Relaxed structures: InAlPAs

In InAlPAs, every In atom was replaced by Sb, Tl or Bi. Each began in the structure of InAlPAs, and the atoms and the lattice relaxed within its symmetry.

InAlPAs (R3m), relaxed in r2SCAN (our DFT code):
{"group": "R3m", "cell": {"a": 4.096, "c": 40.129}, "sites": [["Al", "3a", 0, 0, 0.4999], ["Al", "3a", 0, 0, 0.7523], ["As", "3a", 0, 0, 0.0663], ["As", "3a", 0, 0, 0.8136], ["In", "3a", 0, 0, 0.0004], ["In", "3a", 0, 0, 0.2478], ["P", "3a", 0, 0, 0.3112], ["P", "3a", 0, 0, 0.5586]]}

InAlPAs (R3m), relaxed in PBEsol (our DFT code):
{"group": "R3m", "cell": {"a": 4.086, "c": 39.992}, "sites": [["Al", "3a", 0, 0, 0.2478], ["Al", "3a", 0, 0, 0.5001], ["As", "3a", 0, 0, 0.1863], ["As", "3a", 0, 0, 0.9339], ["In", "3a", 0, 0, 0.7522], ["In", "3a", 0, 0, 0.9998], ["P", "3a", 0, 0, 0.4412], ["P", "3a", 0, 0, 0.6888]]}

InAlPAs (R3m), relaxed in r2SCAN+D3(BJ)-ATM (our DFT code):
{"group": "R3m", "cell": {"a": 4.081, "c": 39.987}, "sites": [["Al", "3a", 0, 0, 0.2477], ["Al", "3a", 0, 0, 0.5002], ["As", "3a", 0, 0, 0.1864], ["As", "3a", 0, 0, 0.9337], ["In", "3a", 0, 0, 0.7522], ["In", "3a", 0, 0, 0.9996], ["P", "3a", 0, 0, 0.4414], ["P", "3a", 0, 0, 0.6888]]}

InAlPAs (R3m), relaxed in MS-PBEl (VASP):
{"group": "R3m", "cell": {"a": 4.122, "c": 40.359}, "sites": [["Al", "3a", 0, 0, 0.2477], ["Al", "3a", 0, 0, 0.5], ["As", "3a", 0, 0, 0.1863], ["As", "3a", 0, 0, 0.9338], ["In", "3a", 0, 0, 0.7524], ["In", "3a", 0, 0, 0.9997], ["P", "3a", 0, 0, 0.4413], ["P", "3a", 0, 0, 0.6889]]}

InAlPAs (R3m), relaxed in HSE06 (our DFT code):
{"group": "R3m", "cell": {"a": 4.096, "c": 40.113}, "sites": [["Al", "3a", 0, 0, 0.2477], ["Al", "3a", 0, 0, 0.5001], ["As", "3a", 0, 0, 0.1863], ["As", "3a", 0, 0, 0.9338], ["In", "3a", 0, 0, 0.7523], ["In", "3a", 0, 0, 0.9997], ["P", "3a", 0, 0, 0.4413], ["P", "3a", 0, 0, 0.6888]]}

InAlPAs (R3m), relaxed in LC-ωPBE (our DFT code):
{"group": "R3m", "cell": {"a": 4.037, "c": 39.587}, "sites": [["Al", "3a", 0, 0, 0.2479], ["Al", "3a", 0, 0, 0.5], ["As", "3a", 0, 0, 0.1864], ["As", "3a", 0, 0, 0.9343], ["In", "3a", 0, 0, 0.752], ["In", "3a", 0, 0, 0.9998], ["P", "3a", 0, 0, 0.4409], ["P", "3a", 0, 0, 0.6887]]}

SbAlPAs (R3m), unstable to distortion according to a learned potential, relaxed in r2SCAN (our DFT code):
{"group": "R3m", "cell": {"a": 3.948, "c": 47.974}, "sites": [["Al", "3a", 0, 0, 0.495], ["Al", "3a", 0, 0, 0.7592], ["As", "3a", 0, 0, 0.0765], ["As", "3a", 0, 0, 0.8123], ["P", "3a", 0, 0, 0.3138], ["P", "3a", 0, 0, 0.5455], ["Sb", "3a", 0, 0, 0.0085], ["Sb", "3a", 0, 0, 0.2392]]}

SbAlPAs (R3m), unstable to distortion according to a learned potential, relaxed in PBEsol (our DFT code):
{"group": "R3m", "cell": {"a": 3.938, "c": 46.058}, "sites": [["Al", "3a", 0, 0, 0.4962], ["Al", "3a", 0, 0, 0.7576], ["As", "3a", 0, 0, 0.0731], ["As", "3a", 0, 0, 0.812], ["P", "3a", 0, 0, 0.3114], ["P", "3a", 0, 0, 0.5484], ["Sb", "3a", 0, 0, 0.0075], ["Sb", "3a", 0, 0, 0.2437]]}

SbAlPAs (R3m), unstable to distortion according to a learned potential, relaxed in r2SCAN+D3(BJ)-ATM (our DFT code):
{"group": "R3m", "cell": {"a": 3.931, "c": 47.106}, "sites": [["Al", "3a", 0, 0, 0.2414], ["Al", "3a", 0, 0, 0.5046], ["As", "3a", 0, 0, 0.1878], ["As", "3a", 0, 0, 0.9246], ["P", "3a", 0, 0, 0.4534], ["P", "3a", 0, 0, 0.6872], ["Sb", "3a", 0, 0, 0.7591], ["Sb", "3a", 0, 0, 0.9919]]}

SbAlPAs (R3m), unstable to distortion according to a learned potential, relaxed in MS-PBEl (VASP):
{"group": "R3m", "cell": {"a": 3.974, "c": 48.01}, "sites": [["Al", "3a", 0, 0, 0.4949], ["Al", "3a", 0, 0, 0.7589], ["As", "3a", 0, 0, 0.0756], ["As", "3a", 0, 0, 0.8117], ["P", "3a", 0, 0, 0.3149], ["P", "3a", 0, 0, 0.5455], ["Sb", "3a", 0, 0, 0.0096], ["Sb", "3a", 0, 0, 0.2389]]}

SbAlPAs (R3m), unstable to distortion according to a learned potential, relaxed in HSE06 (our DFT code):
{"group": "R3m", "cell": {"a": 3.94, "c": 48.151}, "sites": [["Al", "3a", 0, 0, 0.495], ["Al", "3a", 0, 0, 0.7594], ["As", "3a", 0, 0, 0.0765], ["As", "3a", 0, 0, 0.8124], ["P", "3a", 0, 0, 0.3139], ["P", "3a", 0, 0, 0.5456], ["Sb", "3a", 0, 0, 0.0083], ["Sb", "3a", 0, 0, 0.2389]]}

TlAlPAs (R3m), relaxed in r2SCAN (our DFT code):
{"group": "R3m", "cell": {"a": 4.14, "c": 40.597}, "sites": [["Al", "3a", 0, 0, 0.2471], ["Al", "3a", 0, 0, 0.5008], ["As", "3a", 0, 0, 0.1864], ["As", "3a", 0, 0, 0.9322], ["P", "3a", 0, 0, 0.4429], ["P", "3a", 0, 0, 0.689], ["Tl", "3a", 0, 0, 0.7528], ["Tl", "3a", 0, 0, 0.9988]]}

TlAlPAs (R3m), relaxed in PBEsol (our DFT code):
{"group": "R3m", "cell": {"a": 4.131, "c": 40.421}, "sites": [["Al", "3a", 0, 0, 0.4992], ["Al", "3a", 0, 0, 0.7527], ["As", "3a", 0, 0, 0.0676], ["As", "3a", 0, 0, 0.8138], ["P", "3a", 0, 0, 0.311], ["P", "3a", 0, 0, 0.5574], ["Tl", "3a", 0, 0, 0.001], ["Tl", "3a", 0, 0, 0.2473]]}

TlAlPAs (R3m), relaxed in r2SCAN+D3(BJ)-ATM (our DFT code):
{"group": "R3m", "cell": {"a": 4.124, "c": 40.442}, "sites": [["Al", "3a", 0, 0, 0.2472], ["Al", "3a", 0, 0, 0.5009], ["As", "3a", 0, 0, 0.1864], ["As", "3a", 0, 0, 0.9322], ["P", "3a", 0, 0, 0.4429], ["P", "3a", 0, 0, 0.689], ["Tl", "3a", 0, 0, 0.7528], ["Tl", "3a", 0, 0, 0.9988]]}

TlAlPAs (R3m), relaxed in MS-PBEl (VASP):
{"group": "R3m", "cell": {"a": 4.163, "c": 40.758}, "sites": [["Al", "3a", 0, 0, 0.4994], ["Al", "3a", 0, 0, 0.7527], ["As", "3a", 0, 0, 0.0675], ["As", "3a", 0, 0, 0.8137], ["P", "3a", 0, 0, 0.311], ["P", "3a", 0, 0, 0.5574], ["Tl", "3a", 0, 0, 0.0011], ["Tl", "3a", 0, 0, 0.2472]]}

TlAlPAs (R3m), relaxed in HSE06 (our DFT code):
{"group": "R3m", "cell": {"a": 4.137, "c": 40.494}, "sites": [["Al", "3a", 0, 0, 0.4993], ["Al", "3a", 0, 0, 0.7528], ["As", "3a", 0, 0, 0.0674], ["As", "3a", 0, 0, 0.8137], ["P", "3a", 0, 0, 0.3111], ["P", "3a", 0, 0, 0.5575], ["Tl", "3a", 0, 0, 0.001], ["Tl", "3a", 0, 0, 0.2472]]}

TlAlPAs (R3m), relaxed in LC-ωPBE (our DFT code):
{"group": "R3m", "cell": {"a": 4.066, "c": 39.82}, "sites": [["Al", "3a", 0, 0, 0.2476], ["Al", "3a", 0, 0, 0.5005], ["As", "3a", 0, 0, 0.1864], ["As", "3a", 0, 0, 0.9334], ["P", "3a", 0, 0, 0.4417], ["P", "3a", 0, 0, 0.6888], ["Tl", "3a", 0, 0, 0.7524], ["Tl", "3a", 0, 0, 0.9993]]}

BiAlPAs (R3m), unstable to distortion according to a learned potential, relaxed in r2SCAN (our DFT code):
{"group": "R3m", "cell": {"a": 4.03, "c": 46.935}, "sites": [["Al", "3a", 0, 0, 0.2413], ["Al", "3a", 0, 0, 0.5049], ["As", "3a", 0, 0, 0.1872], ["As", "3a", 0, 0, 0.9239], ["Bi", "3a", 0, 0, 0.7574], ["Bi", "3a", 0, 0, 0.9925], ["P", "3a", 0, 0, 0.4535], ["P", "3a", 0, 0, 0.6892]]}

BiAlPAs (R3m), unstable to distortion according to a learned potential, relaxed in PBEsol (our DFT code):
{"group": "R3m", "cell": {"a": 4.02, "c": 46.156}, "sites": [["Al", "3a", 0, 0, 0.2419], ["Al", "3a", 0, 0, 0.5045], ["As", "3a", 0, 0, 0.1875], ["As", "3a", 0, 0, 0.9254], ["Bi", "3a", 0, 0, 0.7559], ["Bi", "3a", 0, 0, 0.9925], ["P", "3a", 0, 0, 0.4526], ["P", "3a", 0, 0, 0.6897]]}

BiAlPAs (R3m), unstable to distortion according to a learned potential, relaxed in r2SCAN+D3(BJ)-ATM (our DFT code):
{"group": "R3m", "cell": {"a": 4.013, "c": 46.6}, "sites": [["Al", "3a", 0, 0, 0.4951], ["Al", "3a", 0, 0, 0.7585], ["As", "3a", 0, 0, 0.0757], ["As", "3a", 0, 0, 0.8127], ["Bi", "3a", 0, 0, 0.0076], ["Bi", "3a", 0, 0, 0.2431], ["P", "3a", 0, 0, 0.3106], ["P", "3a", 0, 0, 0.5466]]}

BiAlPAs (R3m), unstable to distortion according to a learned potential, relaxed in MS-PBEl (VASP):
{"group": "R3m", "cell": {"a": 4.058, "c": 46.833}, "sites": [["Al", "3a", 0, 0, 0.2416], ["Al", "3a", 0, 0, 0.5047], ["As", "3a", 0, 0, 0.1874], ["As", "3a", 0, 0, 0.9246], ["Bi", "3a", 0, 0, 0.7569], ["Bi", "3a", 0, 0, 0.9925], ["P", "3a", 0, 0, 0.453], ["P", "3a", 0, 0, 0.6892]]}

BiAlPAs (R3m), unstable to distortion according to a learned potential, relaxed in HSE06 (our DFT code):
{"group": "R3m", "cell": {"a": 4.028, "c": 46.943}, "sites": [["Al", "3a", 0, 0, 0.4951], ["Al", "3a", 0, 0, 0.7587], ["As", "3a", 0, 0, 0.076], ["As", "3a", 0, 0, 0.813], ["Bi", "3a", 0, 0, 0.0072], ["Bi", "3a", 0, 0, 0.2425], ["P", "3a", 0, 0, 0.3108], ["P", "3a", 0, 0, 0.5467]]}

TlAlPAs (R3m), held on the lattice of InAlPAs, relaxed in r2SCAN (our DFT code) (doubtful: two programs disagree under PBEsol):
{"group": "R3m", "cell": {"a": 4.096, "c": 40.123}, "sites": [["Al", "3a", 0, 0, 0.499], ["Al", "3a", 0, 0, 0.7528], ["As", "3a", 0, 0, 0.0678], ["As", "3a", 0, 0, 0.8136], ["P", "3a", 0, 0, 0.3111], ["P", "3a", 0, 0, 0.5571], ["Tl", "3a", 0, 0, 0.0013], ["Tl", "3a", 0, 0, 0.2473]]}

TlAlPAs (R3m), held on the lattice of InAlPAs, relaxed in PBEsol (our DFT code) (doubtful: two programs disagree under PBEsol):
{"group": "R3m", "cell": {"a": 4.086, "c": 39.981}, "sites": [["Al", "3a", 0, 0, 0.2473], ["Al", "3a", 0, 0, 0.5009], ["As", "3a", 0, 0, 0.1863], ["As", "3a", 0, 0, 0.9324], ["P", "3a", 0, 0, 0.4426], ["P", "3a", 0, 0, 0.6889], ["Tl", "3a", 0, 0, 0.7527], ["Tl", "3a", 0, 0, 0.9989]]}

TlAlPAs (R3m), held on the lattice of InAlPAs, relaxed in r2SCAN+D3(BJ)-ATM (our DFT code):
{"group": "R3m", "cell": {"a": 4.081, "c": 39.98}, "sites": [["Al", "3a", 0, 0, 0.2473], ["Al", "3a", 0, 0, 0.501], ["As", "3a", 0, 0, 0.1864], ["As", "3a", 0, 0, 0.9322], ["P", "3a", 0, 0, 0.4429], ["P", "3a", 0, 0, 0.6889], ["Tl", "3a", 0, 0, 0.7527], ["Tl", "3a", 0, 0, 0.9986]]}

TlAlPAs (R3m), held on the lattice of InAlPAs, relaxed in MS-PBEl (VASP):
{"group": "R3m", "cell": {"a": 4.122, "c": 40.351}, "sites": [["Al", "3a", 0, 0, 0.4993], ["Al", "3a", 0, 0, 0.7526], ["As", "3a", 0, 0, 0.0675], ["As", "3a", 0, 0, 0.8136], ["P", "3a", 0, 0, 0.3111], ["P", "3a", 0, 0, 0.5574], ["Tl", "3a", 0, 0, 0.0012], ["Tl", "3a", 0, 0, 0.2473]]}

TlAlPAs (R3m), held on the lattice of InAlPAs, relaxed in HSE06 (our DFT code):
{"group": "R3m", "cell": {"a": 4.097, "c": 40.106}, "sites": [["Al", "3a", 0, 0, 0.4992], ["Al", "3a", 0, 0, 0.7527], ["As", "3a", 0, 0, 0.0675], ["As", "3a", 0, 0, 0.8137], ["P", "3a", 0, 0, 0.3111], ["P", "3a", 0, 0, 0.5574], ["Tl", "3a", 0, 0, 0.0011], ["Tl", "3a", 0, 0, 0.2473]]}
